Magnetic moments of Mo3Cr2FeB (Fd-3m)

The starting structure is that of Mo3Fe3C (Fd-3m), with the Fe on one of its sites replaced by Cr, and C replaced by B.

Method
VASP relaxed the atoms and the lattice in PBE, with PBE PAW potentials (B, Cr_pv, Fe_pv, Mo_pv), a 520 eV cutoff, Gaussian smearing of 0.1 eV and 4×4×4 k-points along the computed cell's own vectors. The spins are collinear and spin–orbit coupling is left out, so no moment has an orbital part. An atom's moment is the part within a sphere round it, so the atoms' moments needn't add up to the cell's. In a test, such moments on V to Ni lay typically 0.2 to 0.4 μB from measured ordered moments. In a test, a search of spin orders like the one below ended with antiparallel spins for three in four known antiferromagnets, and with parallel ones for seven in eight ferromagnets.

Computing times, on virtual CPUs of a shared Intel Xeon server
Method | k-points | Work | Runs | Total CPU time
PBE (VASP) | 4×4×4 | 1 cell of 28 atoms, relaxed | 4 | 6.6 h
A total includes any relaxation, mostly from another method's geometry, and further runs for band edges, spin states, other properties or references, whose cells and meshes can differ.

The PBE formation energy is against the pure elements, each relaxed by the same method, and has no fitted corrections. In a test on known compounds, such values lay typically 0.05 eV per atom from measured enthalpies, and over 0.18 in one case of ten. It doesn't show whether the crystal is stable against other compounds.

Structure
The crystal is cubic (Fd-3m). Its 28-atom cell in fractional coordinates:
a, b, c = 7.956, 7.956, 7.956 Å; α, β, γ = 60°, 60°, 60°
B 0.125 0.625 0.625
B 0.625 0.125 0.625
B 0.625 0.625 0.125
B 0.625 0.625 0.625
Cr 0.2411 0.9196 0.9196
Cr 0.9196 0.2411 0.9196
Cr 0.9196 0.9196 0.2411
Cr 0.9196 0.9196 0.9196
Cr 0.0089 0.3304 0.3304
Cr 0.3304 0.0089 0.3304
Cr 0.3304 0.3304 0.0089
Cr 0.3304 0.3304 0.3304
Fe 0.625 0.125 0.125
Fe 0.125 0.625 0.125
Fe 0.125 0.125 0.625
Fe 0.125 0.125 0.125
Mo 0.3026 0.3026 0.6974
Mo 0.6974 0.6974 0.3026
Mo 0.3026 0.6974 0.3026
Mo 0.6974 0.3026 0.6974
Mo 0.6974 0.3026 0.3026
Mo 0.3026 0.6974 0.6974
Mo 0.9474 0.9474 0.5526
Mo 0.5526 0.5526 0.9474
Mo 0.9474 0.5526 0.9474
Mo 0.5526 0.9474 0.5526
Mo 0.5526 0.9474 0.9474
Mo 0.9474 0.5526 0.5526

Spin moments in μB, in the same order of atoms:
PBE: 0.00 0.00 0.00 0.00 0.59 0.59 0.59 0.59 0.59 0.59 0.59 0.59 0.98 0.98 0.98 0.98 −0.04 −0.04 −0.04 −0.04 −0.04 −0.04 −0.04 −0.04 −0.04 −0.04 −0.04 −0.04

Results
Net spin moment of the 28-atom cell: PBE gives 8.28 μB
Formation energy: PBE gives 0.003 eV/atom
Volume: PBE gives 12.72 Å³ per atom

In PBE the state given has parallel spins, and no gap or one of under 0.1 eV. Its spins started with sizes of 3 μB on Cr and 3 μB on Fe. The crystal was first relaxed from a start with parallel spins, and two other patterns of signs were then tried at that geometry. The first state is the one given. The nearest other had no atom with a moment of 0.1 μB or more, with a net moment of 0.00 μB for this cell, and lay 17 meV per atom of Cr or Fe above it. An order that wasn't tried may lie lower. The relaxation kept the symmetry of the atoms and their starting spins. Any distortions of under 0.02 Å were then averaged out.